Computed properties of TaTiVWS8 (P2/m)

TaTiVWS8 was derived from TaV2SnS8 (P2/m; itself made from SnS2 by substitution) by replacing 50% of the V by Ti in an ordered pattern, then replacing Sn by W.

We optimised the atoms and lattice with plane-wave r2SCAN+D3(BJ) in VASP, keeping the symmetry. We then ran SOGGA11 (VASP) on the result. For comparison we relaxed it with rev-vdW-DF2 (VASP).

Computing times, on virtual CPUs of a shared Intel Xeon server
Method | k-points | One run
r2SCAN+D3(BJ) (VASP) | 5×9×3 | not given
r2SCAN+D3(BJ) (GPAW) | 5×9×3 | 6.9 min on 8 CPUs
rev-vdW-DF2 (VASP) | 5×9×3 | not given
SOGGA11 (VASP) | 5×9×3 | not given
HSE06+D3(BJ) (VASP) | 3×5×2 | not given
PBEsol+DMFT (w2dynamics) | 10×6×4 | not given
One run is the wall time to compute the 12-atom cell from scratch, at fixed geometry with those k-points, plus any analysis of its bands, orbitals and charges, which differs between methods. DMFT's k-points and times are for primitive cells, which can have fewer atoms, and one run covers its bands and all the iterations of its loop.

A machine-learned potential finds that this structure, once disturbed, distorts and gains at least 8 meV per atom. r2SCAN+D3(BJ) tends to overstate a metal's moments. The formation energy's elemental references include the S8 molecule. SOGGA11 is a GGA of the Minnesota family, which keeps the gradient expansion to second order and was otherwise fitted to molecules. The density of states is a broadened average over interpolated bands, and can be 20% or more from the value at the Fermi level itself. The spins were started parallel, and another order may lie lower.

The crystal is monoclinic (P2/m). Its primitive cell in extended XYZ format, in Å:
12
Lattice="5.7774 0 0.007 0 3.3241 0 0.0155 0 11.6033" pbc="T T T"
S 0.97 1.662 1.463
S 4.797 1.662 4.323
S 0.996 1.662 7.287
S 4.823 1.662 10.147
S 3.847 0 1.481
S 1.964 0 4.363
S 3.829 0 7.248
S 1.946 0 10.13
Ti 0 0 0
V 2.896 1.662 5.805
W 2.889 1.662 0.004
Ta 0.008 0 5.802

Property | r2SCAN+D3(BJ) | rev-vdW-DF2 | SOGGA11
Formation energy (eV/atom) | −1.155 | −1.090 | n/a
Spin moment per atom (μB) | 0.15 | 0.09 | 0.09
Volume per atom (Å³) | 18.57 | 18.16 | n/a
Density of states within 0.4 eV of E_F (states/eV per atom) | 0.45 | 0.54 | 0.56

It has no band gap in r2SCAN+D3(BJ), and the states at the Fermi level are mainly W d, V d and S p. Dynamical mean-field theory (PBEsol+DMFT in w2dynamics; U = 3.7 eV and J = 0.57 eV on Ti d; U = 4.9 eV and J = 0.64 eV on V d; a static U of 3 eV on S p) describes the paramagnet at 600 K. Such results depend on U and J, and some true Mott insulators stay metals. The paramagnet is a metal whose quasiparticles are damped, so its mass enhancement is rough. It has a mass enhancement of 1.9 and unscreened d moments of up to 1.4 μB.